Relaxed structures: Mg9Si5

In Mg9Si5, one Si atom in 10 (site 2 of 3) was replaced by Li, Ni or Zn. All runs used one cell of 28 atoms, in which the atoms and the lattice relaxed.

Mg9Si5 (P63/m), relaxed in LDA (our DFT code):
{"group": "P6_3/m", "cell": {"a": 7.058, "c": 12.096}, "sites": [["Mg", "6h", 0.0722, 0.7261, 0.75], ["Mg", "12i", 0.0842, 0.6789, 0.083], ["Si", "2c", "1/3", "2/3", 0.25], ["Si", "4e", 0, 0, 0.1015], ["Si", "4f", "1/3", "2/3", 0.5881]]}

Mg9Si5 (P63/m), relaxed in HISS (our DFT code):
{"group": "P6_3/m", "cell": {"a": 7.133, "c": 12.266}, "sites": [["Mg", "6h", 0.0715, 0.7265, 0.75], ["Mg", "12i", 0.0841, 0.6789, 0.0832], ["Si", "2c", "1/3", "2/3", 0.25], ["Si", "4e", 0, 0, 0.1006], ["Si", "4f", "1/3", "2/3", 0.5868]]}

Li substituting for Si (site 2 of 3) in Mg9Si5 (P63/m), 1 in 10, relaxed in r2SCAN (our DFT code):
28
Lattice="7.1715 0 0 -3.5858 6.2107 0 0 0 12.2508" pbc="T T T"
Si 3.586 2.07 1.092
Mg 0.836 2.594 1.054
Mg -1.757 4.19 1.054
Mg 0.921 5.637 1.054
Li 0 0 1.259
Mg 2.502 0.48 3.135
Mg 5.505 1.926 3.135
Mg 2.751 3.804 3.135
Si 0 4.14 3.22
Si 0 0 3.987
Si 3.586 2.07 5.162
Mg 0.778 2.333 5.222
Mg -1.954 4.37 5.222
Mg 1.176 5.718 5.222
Si 0 0 6.86
Mg 2.619 0.511 7.208
Mg 5.419 2.013 7.208
Mg 2.719 3.687 7.208
Si 0 4.14 7.258
Si 3.586 2.07 9.244
Mg 0.736 2.192 9.223
Mg -2.055 4.477 9.223
Mg 1.319 5.752 9.223
Si 0 0 10.865
Si 0 4.14 11.162
Mg 2.549 0.493 11.293
Mg 5.47 1.961 11.293
Mg 2.738 3.757 11.293

Li substituting for Si (site 2 of 3) in Mg9Si5 (P63/m), 1 in 10, relaxed in PBEsol (VASP):
28
Lattice="7.1586 0 0 -3.5793 6.1995 0 0 0 12.1457" pbc="T T T"
Mg 0.811 2.533 0.967
Mg -1.791 4.231 0.967
Mg 0.98 5.636 0.967
Si 3.579 2.067 1.065
Li 0 0 1.476
Mg 2.485 0.478 3.1
Mg 5.502 1.913 3.1
Mg 2.751 3.808 3.1
Si 0 4.133 3.122
Si 0 0 4.141
Si 3.579 2.067 5.105
Mg 0.783 2.384 5.157
Mg -1.906 4.329 5.157
Mg 1.123 5.685 5.157
Si 0 0 6.886
Mg 2.621 0.503 7.132
Mg 5.413 2.019 7.132
Mg 2.704 3.678 7.132
Si 0 4.133 7.197
Mg 0.713 2.097 9.119
Si 3.579 2.067 9.146
Mg -2.12 4.533 9.119
Mg 1.407 5.769 9.119
Si 0 0 11.01
Si 0 4.133 10.988
Mg 2.582 0.498 11.16
Mg 5.436 1.987 11.16
Mg 2.72 3.714 11.16

Li substituting for Si (site 2 of 3) in Mg9Si5 (P63/m), 1 in 10, relaxed in BEEF-vdW (VASP):
28
Lattice="7.1849 0 0 -3.5925 6.2223 0 0 0 12.2337" pbc="T T T"
Mg 0.817 2.554 1.004
Mg -1.789 4.238 1.004
Mg 0.972 5.653 1.004
Si 3.592 2.074 1.075
Li 0 0 1.4
Mg 2.497 0.481 3.117
Mg 5.52 1.922 3.117
Mg 2.761 3.82 3.117
Si 0 4.148 3.171
Si 0 0 4.078
Si 3.592 2.074 5.145
Mg 0.783 2.368 5.202
Mg -1.933 4.36 5.202
Mg 1.15 5.716 5.202
Si 0 0 6.95
Mg 2.631 0.506 7.191
Mg 5.432 2.025 7.191
Mg 2.715 3.691 7.191
Si 0 4.148 7.247
Mg 0.721 2.128 9.193
Si 3.592 2.074 9.22
Mg -2.11 4.534 9.193
Mg 1.389 5.782 9.193
Si 0 0 11.025
Si 0 4.148 11.095
Mg 2.584 0.498 11.249
Mg 5.462 1.989 11.249
Mg 2.732 3.736 11.249

Li substituting for Si (site 2 of 3) in Mg9Si5 (P63/m), 1 in 10, relaxed in LDA (our DFT code):
28
Lattice="7.0822 0 0 -3.5411 6.1334 0 0 0 12.0262" pbc="T T T"
Mg 0.8 2.501 0.955
Mg -1.775 4.19 0.955
Mg 0.975 5.576 0.955
Si 3.541 2.044 1.054
Li 0 0 1.47
Mg 2.461 0.472 3.067
Mg 5.443 1.895 3.067
Mg 2.72 3.766 3.067
Si 0 4.089 3.086
Si 0 0 4.094
Si 3.541 2.044 5.054
Mg 0.777 2.361 5.103
Mg -1.885 4.28 5.103
Mg 1.108 5.626 5.103
Si 0 0 6.821
Mg 2.594 0.496 7.063
Mg 5.356 1.999 7.063
Mg 2.673 3.639 7.063
Si 0 4.089 7.125
Mg 0.707 2.073 9.032
Mg -2.099 4.484 9.032
Mg 1.392 5.709 9.032
Si 3.541 2.044 9.056
Si 0 0 10.917
Si 0 4.089 10.882
Mg 2.558 0.493 11.05
Mg 5.377 1.969 11.05
Mg 2.689 3.672 11.05

Li substituting for Si (site 2 of 3) in Mg9Si5 (P63/m), 1 in 10, relaxed in HSE06 (our DFT code):
28
Lattice="7.175 0 0 -3.5875 6.2137 0 0 0 12.2551" pbc="T T T"
Mg 0.839 2.588 1.042
Mg -1.765 4.193 1.042
Mg 0.927 5.646 1.042
Si 3.587 2.071 1.09
Li 0 0 1.3
Mg 2.506 0.482 3.149
Mg 5.504 1.929 3.149
Mg 2.752 3.802 3.149
Si 0 4.142 3.207
Si 0 0 4.022
Si 3.587 2.071 5.169
Mg 0.781 2.35 5.219
Mg -1.943 4.362 5.219
Mg 1.162 5.715 5.219
Si 0 0 6.84
Mg 2.615 0.509 7.206
Mg 5.427 2.01 7.206
Mg 2.72 3.694 7.206
Si 0 4.142 7.262
Si 3.587 2.071 9.237
Mg 0.736 2.19 9.228
Mg -2.059 4.482 9.228
Mg 1.323 5.756 9.228
Si 0 0 10.906
Si 0 4.142 11.161
Mg 2.559 0.497 11.28
Mg 5.466 1.968 11.28
Mg 2.738 3.75 11.28

Li substituting for Si (site 2 of 3) in Mg9Si5 (P63/m), 1 in 10, relaxed in HISS (our DFT code):
28
Lattice="7.1752 0 0 -3.5876 6.2139 0 0 0 12.2678" pbc="T T T"
Si 3.588 2.071 1.101
Mg 0.853 2.612 1.082
Mg -1.752 4.169 1.082
Mg 0.899 5.647 1.082
Li 0 0 1.212
Mg 2.509 0.487 3.16
Mg 5.499 1.929 3.16
Mg 2.755 3.798 3.16
Si 0 4.143 3.237
Si 0 0 3.97
Si 3.588 2.071 5.182
Mg 0.789 2.35 5.227
Mg -1.947 4.355 5.227
Mg 1.158 5.722 5.227
Si 0 0 6.662
Mg 2.589 0.511 7.221
Mg 5.438 1.986 7.221
Mg 2.736 3.717 7.221
Si 0 4.143 7.286
Si 3.588 2.071 9.251
Mg 0.759 2.263 9.277
Mg -2.007 4.425 9.277
Mg 1.248 5.74 9.277
Si 0 0 10.781
Si 0 4.143 11.225
Mg 2.53 0.497 11.314
Mg 5.48 1.943 11.314
Mg 2.753 3.774 11.314

Ni substituting for Si (site 2 of 3) in Mg9Si5 (P63/m), 1 in 10, relaxed in r2SCAN (our DFT code):
28
Lattice="7.1071 0 0 -3.5535 6.1549 0 0 0 12.2564" pbc="T T T"
Mg 0.789 2.421 0.976
Mg -1.852 4.261 0.976
Mg 1.063 5.628 0.976
Ni 0 0 1.075
Si 3.554 2.052 1.147
Mg 2.047 0.407 3.021
Mg 5.731 1.569 3.021
Si 0 4.103 3.011
Mg 2.882 4.179 3.021
Si 0 0 5.005
Si 3.554 2.052 5.027
Mg 0.865 2.518 5.072
Mg -1.806 4.147 5.072
Mg 0.941 5.645 5.072
Mg 2.563 0.52 7.134
Mg 5.375 1.96 7.134
Mg 2.722 3.675 7.134
Si 0 4.103 7.179
Si 0 0 7.516
Mg 0.722 2.146 9.206
Si 3.554 2.052 9.224
Mg -2.056 4.457 9.206
Mg 1.334 5.707 9.206
Si 0 0 11.122
Si 0 4.103 11.149
Mg 2.575 0.518 11.303
Mg 5.371 1.971 11.303
Mg 2.715 3.666 11.303

Ni substituting for Si (site 2 of 3) in Mg9Si5 (P63/m), 1 in 10, relaxed in PBEsol (VASP):
28
Lattice="7.1017 0 0 -3.5509 6.1503 0 0 0 12.1617" pbc="T T T"
Mg 0.789 2.411 0.962
Mg -1.858 4.261 0.962
Mg 1.069 5.628 0.962
Ni 0 0 1.08
Si 3.551 2.05 1.157
Mg 2.04 0.405 2.99
Mg 5.73 1.564 2.99
Si 0 4.1 2.982
Mg 2.882 4.181 2.99
Si 0 0 4.987
Si 3.551 2.05 4.954
Mg 0.862 2.515 5.033
Mg -1.803 4.146 5.033
Mg 0.942 5.639 5.033
Mg 2.553 0.522 7.067
Mg 5.373 1.95 7.067
Mg 2.726 3.678 7.067
Si 0 4.1 7.136
Si 0 0 7.494
Si 3.551 2.05 9.147
Mg 0.722 2.153 9.143
Mg -2.047 4.448 9.143
Mg 1.325 5.699 9.143
Si 0 0 11.022
Si 0 4.1 11.061
Mg 2.569 0.52 11.218
Mg 5.367 1.965 11.218
Mg 2.717 3.665 11.218

Ni substituting for Si (site 2 of 3) in Mg9Si5 (P63/m), 1 in 10, relaxed in BEEF-vdW (VASP):
28
Lattice="7.1316 0 0 -3.5658 6.1762 0 0 0 12.2669" pbc="T T T"
Mg 0.8 2.44 0.979
Mg -1.853 4.264 0.979
Mg 1.053 5.649 0.979
Ni 0 0 1.085
Si 3.566 2.059 1.152
Mg 2.076 0.418 3.03
Mg 5.732 1.589 3.03
Si 0 4.117 3.018
Mg 2.889 4.17 3.03
Si 0 0 4.988
Si 3.566 2.059 5.021
Mg 0.864 2.521 5.085
Mg -1.815 4.167 5.085
Mg 0.95 5.664 5.085
Mg 2.576 0.521 7.143
Mg 5.393 1.971 7.143
Mg 2.728 3.685 7.143
Si 0 4.117 7.198
Si 0 0 7.511
Mg 0.727 2.149 9.219
Si 3.566 2.059 9.23
Mg -2.068 4.472 9.219
Mg 1.341 5.731 9.219
Si 0 0 11.089
Si 0 4.117 11.156
Mg 2.58 0.519 11.305
Mg 5.392 1.975 11.305
Mg 2.725 3.682 11.305

Ni substituting for Si (site 2 of 3) in Mg9Si5 (P63/m), 1 in 10, relaxed in LDA (our DFT code):
28
Lattice="7.0269 0 0 -3.5135 6.0855 0 0 0 12.0381" pbc="T T T"
Mg 0.78 2.377 0.95
Mg -1.845 4.222 0.95
Mg 1.065 5.572 0.95
Ni 0 0 1.089
Si 3.513 2.028 1.146
Si 0 4.057 2.946
Mg 2.01 0.395 2.954
Mg 5.679 1.543 2.954
Mg 2.851 4.147 2.954
Si 0 0 4.937
Si 3.513 2.028 4.901
Mg 0.856 2.492 4.976
Mg -1.783 4.099 4.976
Mg 0.928 5.581 4.976
Mg 2.529 0.515 6.995
Mg 5.317 1.932 6.995
Mg 2.695 3.638 6.995
Si 0 4.057 7.062
Si 0 0 7.424
Si 3.513 2.028 9.054
Mg 0.716 2.129 9.052
Mg -2.028 4.401 9.052
Mg 1.312 5.641 9.052
Si 0 0 10.931
Si 0 4.057 10.948
Mg 2.547 0.514 11.104
Mg 5.308 1.949 11.104
Mg 2.685 3.623 11.104

Ni substituting for Si (site 2 of 3) in Mg9Si5 (P63/m), 1 in 10, relaxed in HSE06 (our DFT code):
28
Lattice="7.1009 0 0 -3.5504 6.1495 0 0 0 12.2918" pbc="T T T"
Mg 0.787 2.413 0.967
Mg -1.855 4.262 0.967
Mg 1.068 5.625 0.967
Ni 0 0 1.102
Si 3.55 2.05 1.145
Si 0 4.1 3.006
Mg 2.078 0.424 3.05
Mg 5.695 1.588 3.05
Mg 2.878 4.138 3.05
Si 0 0 5.004
Si 3.55 2.05 5.048
Mg 0.856 2.514 5.095
Mg -1.801 4.151 5.095
Mg 0.945 5.634 5.095
Mg 2.563 0.519 7.157
Mg 5.37 1.961 7.157
Mg 2.718 3.67 7.157
Si 0 4.1 7.198
Si 0 0 7.53
Si 3.55 2.05 9.245
Mg 0.716 2.14 9.231
Mg -2.055 4.46 9.231
Mg 1.339 5.7 9.231
Si 0 0 11.183
Si 0 4.1 11.181
Mg 2.581 0.52 11.316
Mg 5.36 1.975 11.316
Mg 2.71 3.654 11.316

Ni substituting for Si (site 2 of 3) in Mg9Si5 (P63/m), 1 in 10, relaxed in HISS (our DFT code):
28
Lattice="7.0851 0 0 -3.5426 6.1359 0 0 0 12.3096" pbc="T T T"
Mg 0.784 2.406 0.964
Mg -1.851 4.254 0.964
Mg 1.067 5.612 0.964
Ni 0 0 1.088
Si 3.543 2.045 1.143
Si 0 4.091 3.008
Mg 2.071 0.424 3.065
Mg 5.682 1.581 3.065
Mg 2.874 4.13 3.065
Si 0 0 5.019
Si 3.543 2.045 5.064
Mg 0.853 2.51 5.105
Mg -1.796 4.142 5.105
Mg 0.943 5.62 5.105
Mg 2.56 0.517 7.17
Mg 5.357 1.958 7.17
Mg 2.711 3.66 7.17
Si 0 4.091 7.205
Si 0 0 7.523
Mg 0.712 2.127 9.242
Mg -2.057 4.456 9.242
Mg 1.345 5.689 9.242
Si 3.543 2.045 9.259
Si 0 0 11.199
Si 0 4.091 11.2
Mg 2.576 0.52 11.33
Mg 5.347 1.971 11.33
Mg 2.705 3.645 11.33

Zn substituting for Si (site 2 of 3) in Mg9Si5 (P63/m), 1 in 10, relaxed in r2SCAN (our DFT code):
28
Lattice="7.1546 0 0 -3.5773 6.1961 0 0 0 12.261" pbc="T T T"
Mg 0.845 2.542 1.029
Mg -1.798 4.193 1.029
Mg 0.953 5.657 1.029
Zn 0 0 1.143
Si 3.577 2.065 1.1
Mg 2.213 0.429 3.07
Mg 5.676 1.702 3.07
Si 0 4.131 3.114
Mg 2.843 4.065 3.07
Si 0 0 4.798
Si 3.577 2.065 5.089
Mg 0.858 2.495 5.125
Mg -1.845 4.206 5.125
Mg 0.987 5.691 5.125
Mg 2.602 0.522 7.17
Mg 5.401 1.993 7.17
Mg 2.728 3.681 7.17
Si 0 4.131 7.205
Si 0 0 7.307
Mg 0.728 2.143 9.187
Si 3.577 2.065 9.232
Mg -2.086 4.494 9.187
Mg 1.358 5.755 9.187
Si 0 0 10.92
Si 0 4.131 11.152
Mg 2.566 0.499 11.283
Mg 5.44 1.973 11.283
Mg 2.726 3.724 11.283

Zn substituting for Si (site 2 of 3) in Mg9Si5 (P63/m), 1 in 10, relaxed in PBEsol (VASP):
28
Lattice="7.1539 0 0 -3.5769 6.1954 0 0 0 12.1492" pbc="T T T"
Mg 0.834 2.519 1.003
Mg -1.813 4.213 1.003
Mg 0.978 5.659 1.003
Si 3.577 2.065 1.088
Zn 0 0 1.232
Mg 2.243 0.44 3.042
Mg 5.652 1.723 3.042
Mg 2.836 4.033 3.042
Si 0 4.13 3.071
Si 0 0 4.732
Si 3.577 2.065 5.026
Mg 0.849 2.492 5.078
Mg -1.843 4.214 5.078
Mg 0.994 5.684 5.078
Mg 2.597 0.519 7.095
Mg 5.406 1.989 7.095
Mg 2.728 3.687 7.095
Si 0 4.13 7.152
Si 0 0 7.262
Mg 0.726 2.138 9.109
Si 3.577 2.065 9.138
Mg -2.088 4.498 9.109
Mg 1.363 5.755 9.109
Si 0 0 10.867
Si 0 4.13 11.031
Mg 2.575 0.504 11.171
Mg 5.431 1.978 11.171
Mg 2.726 3.714 11.171

Zn substituting for Si (site 2 of 3) in Mg9Si5 (P63/m), 1 in 10, relaxed in BEEF-vdW (VASP):
28
Lattice="7.186 0 0 -3.593 6.2232 0 0 0 12.252" pbc="T T T"
Mg 0.848 2.551 1.018
Mg -1.808 4.213 1.018
Mg 0.96 5.682 1.018
Si 3.593 2.074 1.091
Zn 0 0 1.237
Mg 2.276 0.445 3.087
Mg 5.662 1.749 3.087
Mg 2.84 4.029 3.087
Si 0 4.149 3.111
Si 0 0 4.749
Si 3.593 2.074 5.087
Mg 0.852 2.499 5.127
Mg -1.855 4.235 5.127
Mg 1.002 5.712 5.127
Mg 2.61 0.521 7.163
Mg 5.43 2 7.163
Mg 2.739 3.702 7.163
Si 0 4.149 7.208
Si 0 0 7.3
Si 3.593 2.074 9.216
Mg 0.734 2.153 9.178
Mg -2.096 4.511 9.178
Mg 1.362 5.783 9.178
Si 0 0 10.918
Si 0 4.149 11.124
Mg 2.583 0.502 11.256
Mg 5.459 1.986 11.256
Mg 2.737 3.735 11.256

Zn substituting for Si (site 2 of 3) in Mg9Si5 (P63/m), 1 in 10, relaxed in LDA (our DFT code):
28
Lattice="7.0743 0 0 -3.5372 6.1265 0 0 0 12.0401" pbc="T T T"
Mg 0.824 2.483 0.99
Mg -1.799 4.172 0.99
Mg 0.975 5.598 0.99
Si 3.537 2.042 1.079
Zn 0 0 1.229
Mg 2.205 0.431 3.009
Mg 5.599 1.694 3.009
Mg 2.808 4.002 3.009
Si 0 4.084 3.034
Si 0 0 4.715
Si 3.537 2.042 4.977
Mg 0.844 2.472 5.024
Mg -1.818 4.16 5.024
Mg 0.974 5.621 5.024
Mg 2.569 0.512 7.029
Mg 5.346 1.969 7.029
Mg 2.696 3.645 7.029
Si 0 4.084 7.083
Si 0 0 7.217
Mg 0.718 2.112 9.03
Mg -2.067 4.449 9.03
Mg 1.349 5.692 9.03
Si 3.537 2.042 9.054
Si 0 0 10.789
Si 0 4.084 10.933
Mg 2.552 0.499 11.069
Mg 5.366 1.96 11.069
Mg 2.693 3.667 11.069

Zn substituting for Si (site 2 of 3) in Mg9Si5 (P63/m), 1 in 10, relaxed in HSE06 (our DFT code):
28
Lattice="7.1662 0 0 -3.5831 6.2061 0 0 0 12.2633" pbc="T T T"
Mg 0.855 2.56 1.031
Mg -1.793 4.185 1.031
Mg 0.938 5.666 1.031
Si 3.583 2.069 1.092
Zn 0 0 1.171
Mg 2.263 0.442 3.094
Mg 5.652 1.739 3.094
Mg 2.834 4.026 3.094
Si 0 4.137 3.126
Si 0 0 4.739
Si 3.583 2.069 5.106
Mg 0.851 2.489 5.138
Mg -1.854 4.225 5.138
Mg 1.002 5.699 5.138
Mg 2.604 0.521 7.175
Mg 5.413 1.995 7.175
Mg 2.732 3.691 7.175
Si 0 4.137 7.21
Si 0 0 7.287
Si 3.583 2.069 9.228
Mg 0.731 2.153 9.185
Mg -2.084 4.497 9.185
Mg 1.353 5.762 9.185
Si 0 0 10.906
Si 0 4.137 11.149
Mg 2.572 0.498 11.268
Mg 5.449 1.978 11.268
Mg 2.729 3.73 11.268

Zn substituting for Si (site 2 of 3) in Mg9Si5 (P63/m), 1 in 10, relaxed in HISS (our DFT code):
28
Lattice="7.141 0 0 -3.5705 6.1843 0 0 0 12.3241" pbc="T T T"
Mg 0.862 2.568 1.04
Mg -1.778 4.154 1.04
Mg 0.916 5.647 1.04
Zn 0 0 1.105
Si 3.571 2.061 1.101
Mg 2.229 0.439 3.121
Mg 5.646 1.711 3.121
Mg 2.836 4.035 3.121
Si 0 4.123 3.143
Si 0 0 4.808
Si 3.571 2.061 5.137
Mg 0.851 2.487 5.167
Mg -1.842 4.204 5.167
Mg 0.991 5.678 5.167
Mg 2.597 0.522 7.212
Mg 5.39 1.988 7.212
Mg 2.724 3.674 7.212
Si 0 4.123 7.242
Si 0 0 7.309
Mg 0.724 2.142 9.225
Mg -2.077 4.487 9.225
Mg 1.354 5.74 9.225
Si 3.571 2.061 9.274
Si 0 0 10.951
Si 0 4.123 11.215
Mg 2.564 0.498 11.319
Mg 5.427 1.971 11.319
Mg 2.72 3.715 11.319
